Trigonal Zr2NbVN4 from first principles

The starting structure is that of NbN (P6_3/mmc), with 1/2 of the Nb replaced by Zr and 1/4 of the Nb replaced by V in one ordered arrangement.

Our DFT code relaxed the cell in r2SCAN, with our DFT code's soft PAW datasets, plane waves to 500 eV, Gaussian smearing of 0.1 eV. A copy was also relaxed with PBEsol (our DFT code).

Computing times, on virtual CPUs of a shared AMD EPYC server
Method | k-points | One run
r2SCAN (our DFT code) | 14×14×3 | 57 s on 1 CPU
PBEsol (our DFT code) | 14×14×3 | 28 s on 1 CPU
TPSS (VASP) | 14×14×3 | not given
MS-B86bl (VASP) | 14×14×3 | not given
HSE06 (our DFT code) | 11×11×3 | 48 s on 4 CPUs
HISS (our DFT code) | 11×11×3 | 50 s on 4 CPUs
PBEsol+DMFT (w2dynamics) | 18×18×4 | not given
One run is the wall time to compute the 8-atom cell from scratch, at fixed geometry with those k-points, plus any analysis of its bands, orbitals and charges, which differs between methods. DMFT's k-points and times are for primitive cells, which can have fewer atoms, and one run covers its bands and all the iterations of its loop.

The resistivity is only the part that phonons cause in a perfect, ordered crystal, by the Boltzmann equation with harmonic phonons and no thermal expansion. In tests, half of 74 compounds measured 1.1 to 2 times r2SCAN's value, or 1.2 to 2.1 times PBEsol's, in part from their defects. A quarter measured more, carbides often several times as much, and a few about a third less than was computed. With a mean free path under about 3 nm a real metal's resistivity begins to saturate. That is left out, and may be why PBEsol puts titanium's and vanadium's about 25% high. Vanadium's is 60% high in r2SCAN, which makes its coupling too strong. The mean over directions is the inverse of the mean conductivity, and is near a polycrystal's value.

The crystal is trigonal (P3m1). Its primitive cell in JSON:
{"lattice_angstrom": [[3.0354, 0.0, 0.0], [-1.5177, 2.6287, 0.0], [0.0, 0.0, 10.8534]], "species": ["N", "N", "N", "N", "V", "Zr", "Zr", "Nb"], "fractional": [[0.0, 0.0, 0.2357], [0.0, 0.0, 0.0071], [0.0, 0.0, 0.7589], [0.0, 0.0, 0.4976], [0.3333, 0.6667, 0.1253], [0.6667, 0.3333, 0.3697], [0.3333, 0.6667, 0.6239], [0.6667, 0.3333, 0.8819]]}

At 0 K, r2SCAN finds no imaginary vibration in a supercell of 400 atoms.

Method | Formation energy (eV/atom) | Volume per atom (Å³) | Resistivity from phonons at 300 K (mean over directions), in μΩ cm | Bulk modulus (GPa)
r2SCAN | −1.466 | 10.82 | 88.2 | n/a
PBEsol | −1.476 | 10.59 | 60.1 | 291

It has no band gap in r2SCAN, and the states at the Fermi level are mainly Zr d and V d. It has none in HSE06 or HISS either. Dynamical mean-field theory (PBEsol+DMFT in w2dynamics; U = 3.1 eV and J = 0.48 eV on Nb d; U = 5.8 eV and J = 0.64 eV on V d; a static U of 6 eV on N p) describes the paramagnet at 600 K. Such results depend on U and J, and some true Mott insulators stay metals. The paramagnet is a Fermi liquid. It has a mass enhancement of 1.2 and no large unscreened d moment.